Relaxed structures: AgPb4O4Cl

Sheets with different numbers of (001) layers were taken from layered AgPb4O4Cl, stacked as in the bulk. Each sheet stands free in vacuum, and its atoms and in-plane lattice relaxed.

AgPb4O4Cl (P4/n), relaxed in rev-vdW-DF2 (VASP):
{"group": "P4/n", "origin": 2, "cell": {"a": 8.251, "c": 6.302}, "sites": [["Ag", "2c", 0.25, 0.25, 0.0844], ["Cl", "2c", 0.25, 0.25, 0.4889], ["O", "8g", 0.0066, 0.8408, 0.081], ["Pb", "8g", 0.0628, 0.6027, 0.2357]]}

A sheet of AgPb4O4Cl (P4/n), 1 layer, relaxed in rev-vdW-DF2 (VASP):
20
Lattice="8.1756 0 0 0 8.1756 0 0 0 19.1629" pbc="T T F"
Cl 4.088 0 6.747
Pb 1.301 1.4 8.108
Pb 5.488 2.786 8.108
Pb 2.688 5.389 8.108
Pb 6.874 6.775 8.108
O 7.418 1.917 8.969
O 2.171 3.331 8.969
O 6.005 4.845 8.969
O 0.757 6.259 8.969
Ag 4.088 0 9.262
Ag 0 4.088 9.901
O 1.917 0.757 10.194
O 4.845 2.171 10.194
O 3.331 6.005 10.194
O 6.259 7.418 10.194
Pb 6.775 1.301 11.055
Pb 2.786 2.688 11.055
Pb 5.389 5.488 11.055
Pb 1.4 6.874 11.055
Cl 0 4.088 12.416

A sheet of AgPb4O4Cl (P4/n), 2 layers, relaxed in rev-vdW-DF2 (VASP):
40
Lattice="8.1986 0 0 0 8.1986 0 0 0 25.4643" pbc="T T F"
Cl 4.099 0 6.66
Pb 1.275 1.459 8.102
Pb 5.559 2.824 8.102
Pb 2.64 5.374 8.102
Pb 6.924 6.739 8.102
O 7.451 1.972 9.021
O 2.127 3.352 9.021
O 6.071 4.847 9.021
O 0.747 6.227 9.021
Ag 4.099 0 9.135
Ag 0 4.099 10.034
O 1.946 0.751 10.142
O 4.851 2.153 10.142
O 3.348 6.045 10.142
O 6.252 7.447 10.142
Pb 6.716 1.245 11.067
Pb 2.855 2.617 11.067
Pb 5.344 5.581 11.067
Pb 1.482 6.954 11.067
Cl 0 4.099 12.617
Cl 4.099 0 12.848
Pb 1.245 1.482 14.397
Pb 5.581 2.855 14.397
Pb 2.617 5.344 14.397
Pb 6.954 6.716 14.397
O 7.447 1.946 15.322
O 2.153 3.348 15.322
O 6.045 4.851 15.322
O 0.751 6.252 15.322
Ag 4.099 0 15.431
Ag 0 4.099 16.329
O 1.972 0.747 16.444
O 4.847 2.127 16.444
O 3.352 6.071 16.444
O 6.227 7.451 16.444
Pb 6.739 1.275 17.363
Pb 2.824 2.64 17.363
Pb 5.374 5.559 17.363
Pb 1.459 6.924 17.363
Cl 0 4.099 18.804
